Relaxed structures from a DFT study of O on Si's site in Si (Fd-3m)

They can include metastable forms and reference structures, such as a clean host or a free molecule. Learned potentials proposed many of the starting structures, and made any amorphous part.

A periodic cell (OSi53), relaxed in HSE06:
54
Lattice="8.1665 -8.1665 0 8.1665 0 8.1665 0 -8.1665 8.1665" pbc="T T T"
Si 4.757 -3.391 2.082
Si 7.491 -6.127 2.184
Si 2.016 -0.653 2.178
Si 3.391 -4.761 3.431
Si 8.83 -10.213 3.476
Si 6.104 -7.488 3.476
Si 7.467 -8.85 4.829
Si 4.738 -6.103 4.813
Si 10.214 -6.104 4.83
Si 2.048 -3.416 4.814
Si 7.463 -3.374 4.815
Si 4.779 -0.686 4.816
Si 8.795 -12.95 6.117
Si 3.368 -7.518 6.113
Si 6.095 -10.219 6.169
Si 11.572 -10.212 6.17
Si 8.841 -7.478 6.172
Si 6.106 -4.746 6.171
Si 1.81 -6.34 7.414
Si 7.707 -0.449 7.408
Si 7.472 -11.582 7.504
Si 4.732 -8.842 7.504
Si 10.208 -8.845 7.517
Si 7.474 -6.111 7.516
Si 12.949 -6.108 7.505
Si 4.754 -3.397 7.544
Si 10.209 -3.369 7.505
O 0.682 -7.487 8.019
Si 11.424 -13.06 8.825
Si 14.418 -10.067 8.816
Si 6.169 -12.97 8.895
Si 8.837 -10.218 8.864
Si 3.344 -10.146 8.895
Si 6.1 -7.481 8.864
Si 11.581 -7.474 8.863
Si 8.843 -4.737 8.863
Si 10.187 -11.604 10.205
Si 7.472 -8.846 10.207
Si 12.968 -8.825 10.202
Si 4.713 -6.133 10.206
Si 10.21 -6.107 10.205
Si 7.494 -3.349 10.202
Si 14.256 -12.892 11.516
Si 11.593 -10.228 11.518
Si 11.575 -15.636 11.645
Si 8.851 -12.908 11.644
Si 6.125 -10.193 11.599
Si 8.841 -7.477 11.551
Si 12.924 -11.56 12.926
Si 10.229 -8.865 12.857
Si 7.452 -6.088 12.856
Si 14.314 -15.6 14.282
Si 11.585 -12.9 14.336
Si 8.885 -10.174 14.279

A periodic cell (OSi53, charge -1, net moment 1 μB), relaxed in HSE06:
54
Lattice="8.1665 -8.1665 0 8.1665 0 8.1665 0 -8.1665 8.1665" pbc="T T T"
O 8.838 -7.494 1.876
Si 4.754 -3.412 1.987
Si 7.672 -6.329 2.205
Si 1.837 -0.495 2.205
Si 8.801 -10.246 3.45
Si 3.4 -4.766 3.375
Si 6.087 -7.53 3.451
Si 7.438 -8.894 4.817
Si 4.732 -6.125 4.759
Si 10.238 -6.094 4.818
Si 2.041 -3.435 4.759
Si 7.466 -3.389 4.756
Si 4.775 -0.699 4.756
Si 8.835 -12.992 6.087
Si 11.576 -10.233 6.121
Si 3.34 -7.497 6.086
Si 8.837 -7.495 6.128
Si 6.099 -4.757 6.121
Si 6.078 -10.255 6.175
Si 1.803 -6.364 7.449
Si 7.482 -11.638 7.473
Si 4.694 -8.85 7.472
Si 10.209 -8.865 7.473
Si 7.467 -6.123 7.473
Si 12.982 -6.139 7.47
Si 4.756 -3.409 7.511
Si 10.193 -3.35 7.471
Si 7.715 -0.449 7.451
Si 11.45 -13.05 8.711
Si 14.397 -10.101 8.708
Si 8.838 -10.246 8.823
Si 6.086 -7.495 8.824
Si 11.59 -7.494 8.824
Si 8.838 -4.742 8.824
Si 6.242 -13.067 8.896
Si 3.266 -10.091 8.896
Si 10.213 -11.633 10.146
Si 12.979 -8.867 10.146
Si 4.7 -6.12 10.146
Si 7.464 -3.353 10.145
Si 7.469 -8.864 10.162
Si 10.207 -6.124 10.162
Si 14.259 -12.914 11.481
Si 6.107 -10.224 11.539
Si 11.585 -10.239 11.481
Si 8.838 -7.494 11.519
Si 11.587 -15.624 11.615
Si 8.876 -12.912 11.615
Si 10.223 -8.881 12.838
Si 7.452 -6.109 12.839
Si 12.922 -11.577 12.891
Si 14.335 -15.663 14.252
Si 11.598 -12.9 14.34
Si 8.836 -10.164 14.253

A periodic cell (OSi53, charge -2), relaxed in HSE06:
54
Lattice="8.1665 -8.1665 0 8.1665 0 8.1665 0 -8.1665 8.1665" pbc="T T T"
O 8.837 -7.494 1.921
Si 4.755 -3.411 1.974
Si 7.671 -6.329 2.189
Si 1.839 -0.496 2.189
Si 8.803 -10.247 3.428
Si 6.086 -7.529 3.429
Si 3.404 -4.763 3.37
Si 4.734 -6.134 4.747
Si 2.032 -3.433 4.748
Si 7.475 -3.389 4.749
Si 4.775 -0.69 4.747
Si 7.44 -8.893 4.798
Si 10.236 -6.095 4.799
Si 8.885 -13.003 6.113
Si 11.576 -10.235 6.107
Si 8.837 -7.495 6.115
Si 3.332 -7.448 6.11
Si 6.097 -4.756 6.107
Si 6.084 -10.25 6.166
Si 7.496 -11.636 7.46
Si 10.209 -8.865 7.462
Si 4.697 -8.837 7.458
Si 1.806 -6.364 7.536
Si 7.467 -6.123 7.462
Si 12.981 -6.15 7.459
Si 4.753 -3.413 7.508
Si 10.181 -3.351 7.46
Si 7.706 -0.456 7.542
Si 11.462 -13.038 8.683
Si 14.378 -10.119 8.681
Si 8.838 -10.24 8.823
Si 6.093 -7.495 8.822
Si 11.583 -7.492 8.822
Si 8.839 -4.75 8.823
Si 6.243 -13.065 8.881
Si 3.268 -10.09 8.88
Si 10.224 -11.625 10.137
Si 12.97 -8.878 10.136
Si 4.707 -6.109 10.137
Si 7.453 -3.362 10.136
Si 7.474 -8.858 10.169
Si 10.203 -6.13 10.17
Si 14.271 -12.926 11.497
Si 6.105 -10.226 11.535
Si 11.573 -10.228 11.498
Si 8.838 -7.494 11.542
Si 11.588 -15.625 11.595
Si 8.873 -12.911 11.594
Si 12.922 -11.577 12.889
Si 10.217 -8.872 12.878
Si 7.461 -6.115 12.878
Si 14.345 -15.706 14.278
Si 11.593 -12.905 14.333
Si 8.793 -10.151 14.281

A periodic cell (OSi53), relaxed in DD-RSH-CAM:
54
Lattice="8.1665 -8.1665 0 8.1665 0 8.1665 0 -8.1665 8.1665" pbc="T T T"
Si 4.76 -3.391 2.085
Si 7.483 -6.119 2.184
Si 2.044 -0.682 2.193
Si 3.388 -4.759 3.432
Si 8.826 -10.222 3.477
Si 6.101 -7.484 3.478
Si 7.468 -8.849 4.824
Si 4.731 -6.104 4.816
Si 10.214 -6.104 4.826
Si 2.047 -3.418 4.82
Si 7.464 -3.369 4.819
Si 4.781 -0.683 4.823
Si 8.794 -12.957 6.119
Si 3.36 -7.52 6.117
Si 6.098 -10.223 6.167
Si 11.575 -10.215 6.177
Si 8.837 -7.475 6.172
Si 6.1 -4.742 6.174
Si 1.786 -6.364 7.414
Si 7.732 -0.424 7.415
Si 7.474 -11.585 7.504
Si 4.734 -8.843 7.5
Si 10.207 -8.842 7.515
Si 7.471 -6.107 7.517
Si 12.952 -6.11 7.505
Si 10.209 -3.369 7.502
Si 4.755 -3.397 7.555
O 0.68 -7.482 8.016
Si 11.413 -13.072 8.813
Si 14.426 -10.055 8.809
Si 6.168 -12.968 8.898
Si 3.352 -10.153 8.891
Si 8.838 -10.219 8.865
Si 6.096 -7.48 8.864
Si 11.583 -7.474 8.864
Si 8.844 -4.732 8.864
Si 10.187 -11.612 10.199
Si 7.472 -8.845 10.205
Si 12.973 -8.825 10.199
Si 4.709 -6.127 10.199
Si 10.209 -6.107 10.204
Si 7.487 -3.345 10.196
Si 14.252 -12.888 11.512
Si 11.593 -10.232 11.508
Si 11.582 -15.633 11.645
Si 8.846 -12.907 11.645
Si 6.124 -10.189 11.602
Si 8.841 -7.477 11.556
Si 12.922 -11.559 12.923
Si 10.235 -8.871 12.852
Si 7.446 -6.083 12.852
Si 14.322 -15.6 14.287
Si 11.587 -12.901 14.336
Si 8.885 -10.165 14.285

A periodic cell (OSi53, charge -1, net moment 1 μB), relaxed in DD-RSH-CAM:
54
Lattice="8.1665 -8.1665 0 8.1665 0 8.1665 0 -8.1665 8.1665" pbc="T T T"
O 8.839 -7.493 1.856
Si 4.754 -3.412 1.987
Si 7.685 -6.341 2.198
Si 1.824 -0.483 2.198
Si 8.798 -10.242 3.448
Si 6.091 -7.533 3.449
Si 3.401 -4.766 3.375
Si 7.437 -8.895 4.822
Si 4.734 -6.126 4.756
Si 10.239 -6.093 4.822
Si 2.041 -3.433 4.756
Si 7.466 -3.391 4.753
Si 4.774 -0.699 4.752
Si 8.83 -12.989 6.087
Si 11.574 -10.232 6.119
Si 3.344 -7.501 6.085
Si 8.838 -7.495 6.128
Si 6.1 -4.758 6.119
Si 6.076 -10.257 6.178
Si 1.813 -6.354 7.449
Si 7.481 -11.637 7.478
Si 4.695 -8.851 7.476
Si 10.208 -8.864 7.471
Si 7.468 -6.124 7.471
Si 12.982 -6.139 7.474
Si 4.757 -3.409 7.508
Si 10.193 -3.351 7.475
Si 7.708 -0.457 7.454
Si 11.454 -13.045 8.717
Si 14.393 -10.104 8.714
Si 8.837 -10.242 8.824
Si 6.091 -7.496 8.824
Si 11.585 -7.493 8.824
Si 8.839 -4.748 8.824
Si 6.247 -13.073 8.902
Si 3.26 -10.085 8.902
Si 10.21 -11.628 10.146
Si 12.974 -8.863 10.146
Si 4.704 -6.124 10.147
Si 7.468 -3.358 10.145
Si 7.469 -8.863 10.164
Si 10.207 -6.125 10.165
Si 14.258 -12.912 11.484
Si 6.107 -10.224 11.538
Si 11.587 -10.241 11.483
Si 8.838 -7.495 11.519
Si 11.582 -15.621 11.614
Si 8.879 -12.916 11.613
Si 10.222 -8.88 12.835
Si 7.452 -6.11 12.835
Si 12.922 -11.577 12.894
Si 14.332 -15.66 14.252
Si 11.6 -12.899 14.344
Si 8.84 -10.167 14.254

A periodic cell (OSi53, charge -2), relaxed in DD-RSH-CAM:
54
Lattice="8.1665 -8.1665 0 8.1665 0 8.1665 0 -8.1665 8.1665" pbc="T T T"
O 8.837 -7.495 1.915
Si 4.755 -3.411 1.971
Si 7.679 -6.337 2.186
Si 1.83 -0.488 2.186
Si 8.804 -10.246 3.427
Si 6.086 -7.529 3.427
Si 3.404 -4.762 3.37
Si 4.734 -6.134 4.747
Si 2.032 -3.433 4.749
Si 7.475 -3.388 4.749
Si 4.776 -0.69 4.747
Si 7.439 -8.894 4.797
Si 10.237 -6.094 4.799
Si 8.884 -13.003 6.116
Si 11.576 -10.235 6.108
Si 8.837 -7.495 6.114
Si 3.331 -7.449 6.112
Si 6.097 -4.756 6.108
Si 6.083 -10.251 6.168
Si 7.494 -11.638 7.462
Si 10.209 -8.865 7.461
Si 4.695 -8.839 7.46
Si 1.796 -6.374 7.538
Si 7.467 -6.123 7.461
Si 12.983 -6.148 7.461
Si 4.753 -3.413 7.512
Si 10.183 -3.35 7.462
Si 7.715 -0.446 7.544
Si 11.457 -13.043 8.679
Si 14.383 -10.114 8.677
Si 8.837 -10.239 8.823
Si 6.093 -7.496 8.822
Si 11.582 -7.492 8.822
Si 8.839 -4.75 8.823
Si 6.248 -13.07 8.887
Si 3.263 -10.085 8.887
Si 10.224 -11.626 10.134
Si 12.971 -8.878 10.134
Si 4.706 -6.109 10.135
Si 7.453 -3.36 10.134
Si 7.475 -8.858 10.17
Si 10.203 -6.13 10.171
Si 14.271 -12.926 11.495
Si 6.105 -10.227 11.534
Si 11.573 -10.228 11.495
Si 8.838 -7.494 11.544
Si 11.587 -15.626 11.594
Si 8.873 -12.912 11.593
Si 12.923 -11.577 12.887
Si 10.219 -8.873 12.877
Si 7.46 -6.114 12.878
Si 14.346 -15.705 14.28
Si 11.594 -12.903 14.334
Si 8.794 -10.15 14.283

A periodic cell (OSi53), relaxed in HSE06:
54
Lattice="8.1665 -8.1665 0 8.1665 0 8.1665 0 -8.1665 8.1665" pbc="T T T"
O 8.86 -7.47 1.509
Si 4.769 -3.395 1.971
Si 7.713 -6.336 2.053
Si 1.827 -0.451 2.051
Si 8.83 -10.172 3.39
Si 6.16 -7.502 3.391
Si 3.422 -4.744 3.364
Si 4.796 -6.097 4.706
Si 2.069 -3.371 4.707
Si 7.473 -3.415 4.706
Si 4.747 -0.69 4.705
Si 7.465 -8.867 4.795
Si 10.241 -6.089 4.793
Si 8.842 -12.907 6.081
Si 11.571 -10.195 6.108
Si 3.427 -7.488 6.079
Si 8.853 -7.478 6.114
Si 6.136 -4.76 6.108
Si 6.109 -10.223 6.166
Si 2.194 -5.973 7.325
Si 4.771 -3.394 7.447
Si 7.382 -0.78 7.36
Si 7.492 -11.592 7.492
Si 4.74 -8.839 7.491
Si 10.214 -8.837 7.471
Si 7.494 -6.117 7.471
Si 12.968 -6.121 7.486
Si 10.21 -3.362 7.486
Si 11.593 -12.905 8.846
Si 8.857 -10.209 8.833
Si 14.285 -10.213 8.837
Si 6.123 -7.474 8.833
Si 11.585 -7.482 8.834
Si 8.849 -4.745 8.833
Si 6.248 -13.044 8.877
Si 3.287 -10.082 8.876
Si 10.215 -11.562 10.199
Si 7.486 -8.845 10.178
Si 12.94 -8.843 10.196
Si 4.77 -6.116 10.199
Si 10.221 -6.11 10.178
Si 7.488 -3.392 10.196
Si 6.115 -10.214 11.528
Si 8.853 -7.478 11.532
Si 11.544 -15.622 11.557
Si 8.875 -12.951 11.557
Si 14.295 -12.92 11.564
Si 11.578 -10.202 11.564
Si 12.936 -11.562 12.929
Si 10.204 -8.832 12.898
Si 7.498 -6.129 12.898
Si 14.283 -15.646 14.251
Si 11.596 -12.902 14.332
Si 8.853 -10.212 14.252

A periodic cell (OSi53), relaxed in DD-RSH-CAM:
54
Lattice="8.1665 -8.1665 0 8.1665 0 8.1665 0 -8.1665 8.1665" pbc="T T T"
O 8.847 -7.487 1.504
Si 7.71 -6.364 2.037
Si 4.756 -3.413 1.977
Si 1.803 -0.458 2.037
Si 8.817 -10.185 3.39
Si 6.152 -7.519 3.391
Si 3.408 -4.762 3.371
Si 4.784 -6.114 4.706
Si 2.056 -3.387 4.706
Si 7.46 -3.433 4.706
Si 4.731 -0.708 4.703
Si 7.449 -8.888 4.796
Si 10.23 -6.104 4.793
Si 8.822 -12.93 6.084
Si 11.553 -10.208 6.112
Si 3.41 -7.512 6.083
Si 8.839 -7.496 6.11
Si 6.127 -4.78 6.113
Si 6.092 -10.244 6.167
Si 2.202 -5.97 7.331
Si 4.757 -3.41 7.445
Si 7.344 -0.822 7.364
Si 7.47 -11.615 7.49
Si 4.723 -8.866 7.49
Si 10.197 -8.85 7.472
Si 7.485 -6.138 7.472
Si 12.96 -6.128 7.486
Si 10.208 -3.375 7.486
Si 8.84 -10.229 8.828
Si 14.256 -10.244 8.847
Si 6.106 -7.495 8.829
Si 11.576 -7.496 8.83
Si 8.838 -4.759 8.83
Si 6.239 -13.064 8.891
Si 11.595 -12.907 8.853
Si 3.272 -10.098 8.891
Si 10.196 -11.576 10.199
Si 7.47 -8.865 10.172
Si 12.924 -8.855 10.198
Si 4.758 -6.139 10.199
Si 10.211 -6.124 10.171
Si 7.479 -3.411 10.197
Si 6.104 -10.23 11.534
Si 8.84 -7.495 11.522
Si 11.526 -15.641 11.556
Si 8.86 -12.974 11.556
Si 14.286 -12.942 11.564
Si 11.559 -10.215 11.565
Si 12.923 -11.579 12.92
Si 10.186 -8.846 12.894
Si 7.488 -6.15 12.893
Si 14.274 -15.658 14.253
Si 11.586 -12.916 14.332
Si 8.846 -10.225 14.256

A periodic cell (OSi53, charge -1, net moment 1 μB), relaxed in r2SCAN with forces of up to 0.22 eV/Å left:
54
Lattice="8.1665 -8.1665 0 8.1665 0 8.1665 0 -8.1665 8.1665" pbc="T T T"
Si 7.53 -6.16 2.082
Si 4.775 -3.41 2.051
Si 2.024 -0.657 2.082
Si 8.89 -10.204 3.446
Si 6.146 -7.459 3.446
Si 3.414 -4.769 3.431
Si 7.493 -8.856 4.791
Si 4.763 -6.128 4.803
Si 10.221 -6.129 4.796
Si 2.055 -3.421 4.804
Si 7.488 -3.404 4.809
Si 4.781 -0.696 4.807
Si 8.825 -12.954 6.113
Si 6.123 -10.227 6.142
Si 3.395 -7.521 6.114
Si 11.584 -10.227 6.177
Si 8.855 -7.495 6.155
Si 6.122 -4.766 6.178
Si 1.838 -6.342 7.406
Si 7.705 -0.479 7.394
Si 7.478 -11.599 7.495
Si 4.75 -8.87 7.495
Si 10.216 -8.855 7.517
Si 7.496 -6.134 7.517
Si 12.966 -6.117 7.497
Si 4.766 -3.417 7.549
Si 10.236 -3.386 7.496
O 0.688 -7.495 7.837
Si 11.429 -13.088 8.844
Si 14.439 -10.079 8.829
Si 6.167 -12.969 8.906
Si 3.382 -10.184 8.905
Si 8.849 -10.24 8.862
Si 6.111 -7.501 8.862
Si 11.602 -7.489 8.861
Si 8.861 -4.748 8.86
Si 10.188 -11.63 10.217
Si 7.482 -8.868 10.209
Si 12.994 -8.827 10.213
Si 4.72 -6.164 10.219
Si 10.229 -6.121 10.205
Si 7.523 -3.356 10.213
Si 14.28 -12.916 11.511
Si 11.6 -10.235 11.511
Si 11.566 -15.695 11.62
Si 8.822 -12.95 11.619
Si 6.131 -10.22 11.603
Si 8.856 -7.495 11.55
Si 12.941 -11.575 12.909
Si 10.242 -8.878 12.868
Si 7.471 -6.109 12.866
Si 14.316 -15.63 14.278
Si 11.595 -12.924 14.311
Si 8.888 -10.201 14.28
